Ba8SnGe3P8 (P1)

This crystal was modelled from Ba2GeP2 (P21/c) by replacing 25% of the Ge by Sn in an ordered pattern.

Structure relaxed by r2SCAN in the program VASP. Also run on that structure: the hybrid HSE06 (VASP). Relaxed separately: PBEsol (GPAW).

Computing times, on virtual CPUs of a shared Intel Xeon server
Method | k-points | One run
r2SCAN (VASP) | 3×3×3 | not given
r2SCAN (GPAW) | 3×3×3 | 24 min on 8 CPUs
PBEsol (GPAW) | 3×3×3 | 4.8 min on 8 CPUs
HSE06 (VASP) | 2×1×2 | not given
One run is the wall time to compute the 20-atom cell from scratch, at fixed geometry with those k-points, plus any analysis of its bands, orbitals and charges, which differs between methods.

The formation energy's elemental references include orthorhombic P.

Triclinic, P1 (No. 1), with a = 7.586 Å, b = 8.660 Å, c = 9.639 Å, α = 89.4°, β = 89.8°, γ = 74.3°
P (0.657, 0.761, 0.402), (0.345, 0.236, 0.598), (0.845, 0.235, 0.902), (0.161, 0.777, 0.115), (0.657, 0.762, 0.899), (0.325, 0.244, 0.096), (0.824, 0.245, 0.403), (0.177, 0.751, 0.598)
Sn (0.983, 0.651, 0.959)
Ge (0.025, 0.349, 0.036), (0.526, 0.357, 0.469), (0.474, 0.641, 0.529)
Ba (0.257, 0.993, 0.861), (0.734, 0.012, 0.143), (0.239, 0.009, 0.362), (0.759, 0.988, 0.639), (0.102, 0.520, 0.337), (0.901, 0.473, 0.658), (0.412, 0.470, 0.833), (0.598, 0.525, 0.163)

Method | Band gap (eV) | Formation energy (eV/atom) | Volume per atom (Å³) | Harmonic-mean electron mass (m_e)
r2SCAN | 0.70 | −1.033 | 30.47 | 0.574
HSE06 | 0.95 | n/a | n/a | n/a
PBEsol | 0.53 | −0.873 | 29.33 | n/a

In r2SCAN the gap is indirect.

At 0 K, the machine-learned potential PET-MAD-S 1.6 finds no imaginary vibration in a supercell of 80 atoms. Its r2SCAN energy of mixing from Ba2GeP2 and Ba2SnP2 in the P21/c structure is +4 meV/atom.